Crystal record: Hf3V2Ga3 (P63/mcm)

The starting structure is that of Hf3Nb2Ga3 (P63/mcm), with Nb replaced by V.

Method
VASP relaxed the atoms and the lattice in PBE, with PBE PAW potentials (V_pv, Ga_d, Hf_pv), a 520 eV cutoff, Gaussian smearing of 0.1 eV and 4×4×5 k-points along the computed cell's own vectors. The spins are collinear and spin–orbit coupling is left out, so no moment has an orbital part. An atom's moment is the part within a sphere round it, so the atoms' moments needn't add up to the cell's. In a test, a search of spin orders like the one below ended with antiparallel spins for three in four known antiferromagnets, and with parallel ones for seven in eight ferromagnets.

Computing times, on virtual CPUs of a shared server
Method | k-points | Work | Runs | Total CPU time
PBE (VASP) | 4×4×5 | 1 cell of 16 atoms, relaxed | 4 | 93 min
A total includes any relaxation, mostly from another method's geometry, and further runs for band edges, spin states, other properties or references, whose cells and meshes can differ.

The PBE formation energy is against the pure elements, each relaxed by the same method, and has no fitted corrections. In a test on known compounds, such values lay typically 0.05 eV per atom from measured enthalpies, and over 0.18 in one case of ten. It doesn't show whether the crystal is stable against other compounds.

Results
Net spin moment of the 16-atom cell: PBE gives 0.11 μB
Formation energy: PBE gives −0.399 eV/atom
Volume: PBE gives 17.22 Å³ per atom

In PBE the state given has no atom with a moment of 0.1 μB or more, and no gap or one of under 0.1 eV. Its spins started with sizes of 2.5 μB on V. The crystal was first relaxed from a start with parallel spins, and two other patterns of signs were then tried at that geometry. The first state is the one given. The nearest other had no atom with a moment of 0.1 μB or more, with a net moment of 0.00 μB for this cell, and lay within 1 meV per atom of V of it, above or below. So small a difference leaves the true order open. The relaxation kept the symmetry of the atoms and their starting spins. Any distortions of under 0.02 Å were then averaged out.

Structure
The crystal is hexagonal (P63/mcm). Its 16-atom cell in JSON:
{"lattice_angstrom": [[7.7808, 0.0, 0.0], [-3.8904, 6.7383, 0.0], [0.0, 0.0, 5.2543]], "species": ["V", "V", "V", "V", "Ga", "Ga", "Ga", "Ga", "Ga", "Ga", "Hf", "Hf", "Hf", "Hf", "Hf", "Hf"], "fractional": [[0.6667, 0.3333, 0.0], [0.6667, 0.3333, 0.5], [0.3333, 0.6667, 0.5], [0.3333, 0.6667, 0.0], [0.596, 0.0, 0.25], [0.596, 0.596, 0.75], [0.0, 0.404, 0.75], [0.0, 0.596, 0.25], [0.404, 0.404, 0.25], [0.404, 0.0, 0.75], [0.7556, 0.7556, 0.25], [0.7556, 0.0, 0.75], [0.0, 0.2444, 0.25], [0.2444, 0.2444, 0.75], [0.2444, 0.0, 0.25], [0.0, 0.7556, 0.75]]}

Spin moments in μB, in the same order of atoms:
PBE: 0.03 0.03 0.03 0.03 0.00 0.00 0.00 0.00 0.00 0.00 0.00 0.00 0.00 0.00 0.00 0.00